Orthorhombic Cs4InVP4 from first principles

The starting structure is that of Cs2SiAs2 (Ibam), with Si replaced by equal parts of In and V and As replaced by P in one ordered arrangement.

PBE: plane-wave DFT (VASP), gave the structure
r2SCAN0: hybrid DFT (VASP), at the PBE geometry
MACE-MPA-0: machine-learned potential, relaxed for itself
r2SCAN: meta-GGA DFT (GPAW), at the PBE geometry

Computing times, on virtual CPUs of a shared server
Method | k-points | One run
PBE (VASP) | 5×5×5 | not given
r2SCAN (GPAW) | 5×5×5 | 20 min on 8 CPUs
r2SCAN0 (VASP) | 3×3×3 | not given
MACE-MPA-0 | n/a | under 1 s on 1 CPU
One run is the wall time to compute the 10-atom cell from scratch, at fixed geometry with those k-points, plus any analysis of its bands, orbitals and charges, which differs between methods.

The r2SCAN0 k-mesh misses a band edge, which was reached by a step of 0.09 eV along the PBE bands. The formation energy's elemental references include orthorhombic P.

Property | Method and value
Band gap (eV) | PBE gives 0.23, r2SCAN0 gives 2.21, r2SCAN gives 0.54
Formation energy (eV/atom) | PBE gives −0.439, MACE-MPA-0 gives −0.391
Volume per atom (Å³) | PBE gives 36.01, MACE-MPA-0 gives 35.15
Bulk modulus (GPa) | PBE gives 17, MACE-MPA-0 gives 22
Shear modulus (GPa) | PBE gives 5, MACE-MPA-0 gives 7
Debye temperature from elasticity (K) | PBE gives 121, MACE-MPA-0 gives 135

The PBE gap is so narrow that the bands may be crossed or inverted.

At 0 K, PBE finds no imaginary vibration at the zone centre.

{"space_group": "I222 (No. 23)", "abc_angstrom": [6.311, 7.964, 14.327], "angles": [90, 90, 90], "sites": [["P", "8k", 0.2169, 0.1676, 0.4079], ["V", "2c", 0, 0, 0.5], ["In", "2d", 0, 0.5, 0], ["Cs", "8k", 0.2374, 0.1579, 0.1499]]}